Relaxed structures: CrFe2Pd2

Hydrostatic pressure was applied to CrFe2Pd2. The atoms and the lattice relaxed at each pressure.

CrFe2Pd2 (I4/mmm), spin-polarized, relaxed in PBEsol (our DFT code) (doubtful):
{"group": "I4/mmm", "cell": {"a": 2.635, "c": 18.011}, "sites": [["Cr", "2a", 0, 0, 0], ["Fe", "4e", 0, 0, 0.4103], ["Pd", "4e", 0, 0, 0.1919]]}

CrFe2Pd2 (I4/mmm), spin-polarized, relaxed in optB88-vdW (VASP) (doubtful):
{"group": "I4/mmm", "cell": {"a": 2.671, "c": 18.252}, "sites": [["Cr", "2a", 0, 0, 0], ["Fe", "4e", 0, 0, 0.4109], ["Pd", "4e", 0, 0, 0.1915]]}

CrFe2Pd2 (I4/mmm), spin-polarized, relaxed in HSE06 (our DFT code) (doubtful):
{"group": "I4/mmm", "cell": {"a": 2.73, "c": 19.467}, "sites": [["Cr", "2a", 0, 0, 0], ["Fe", "4e", 0, 0, 0.3976], ["Pd", "4e", 0, 0, 0.1964]]}

CrFe2Pd2 (I4/mmm), at 1.5 GPa, spin-polarized, relaxed in r2SCAN (our DFT code) (doubtful):
{"group": "I4/mmm", "cell": {"a": 2.703, "c": 18.557}, "sites": [["Cr", "2a", 0, 0, 0], ["Fe", "4e", 0, 0, 0.4034], ["Pd", "4e", 0, 0, 0.194]]}

CrFe2Pd2 (I4/mmm), at 1.5 GPa, spin-polarized, relaxed in PBEsol (our DFT code) (doubtful):
{"group": "I4/mmm", "cell": {"a": 2.627, "c": 17.978}, "sites": [["Cr", "2a", 0, 0, 0], ["Fe", "4e", 0, 0, 0.4103], ["Pd", "4e", 0, 0, 0.1919]]}

CrFe2Pd2 (I4/mmm), at 3 GPa, spin-polarized, relaxed in r2SCAN (our DFT code) (doubtful):
{"group": "I4/mmm", "cell": {"a": 2.695, "c": 18.491}, "sites": [["Cr", "2a", 0, 0, 0], ["Fe", "4e", 0, 0, 0.4037], ["Pd", "4e", 0, 0, 0.194]]}

CrFe2Pd2 (I4/mmm), at 3 GPa, spin-polarized, relaxed in PBEsol (our DFT code) (doubtful):
{"group": "I4/mmm", "cell": {"a": 2.62, "c": 17.946}, "sites": [["Cr", "2a", 0, 0, 0], ["Fe", "4e", 0, 0, 0.4103], ["Pd", "4e", 0, 0, 0.1919]]}

CrFe2Pd2 (I4/mmm), at 4.5 GPa, spin-polarized, relaxed in r2SCAN (our DFT code) (doubtful):
{"group": "I4/mmm", "cell": {"a": 2.687, "c": 18.43}, "sites": [["Cr", "2a", 0, 0, 0], ["Fe", "4e", 0, 0, 0.4039], ["Pd", "4e", 0, 0, 0.1939]]}

CrFe2Pd2 (I4/mmm), at 4.5 GPa, spin-polarized, relaxed in PBEsol (our DFT code) (doubtful):
{"group": "I4/mmm", "cell": {"a": 2.613, "c": 17.915}, "sites": [["Cr", "2a", 0, 0, 0], ["Fe", "4e", 0, 0, 0.4103], ["Pd", "4e", 0, 0, 0.192]]}

CrFe2Pd2 (I4/mmm), at 4.5 GPa, spin-polarized, relaxed in optB88-vdW (VASP) (doubtful):
{"group": "I4/mmm", "cell": {"a": 2.648, "c": 18.106}, "sites": [["Cr", "2a", 0, 0, 0], ["Fe", "4e", 0, 0, 0.411], ["Pd", "4e", 0, 0, 0.1915]]}
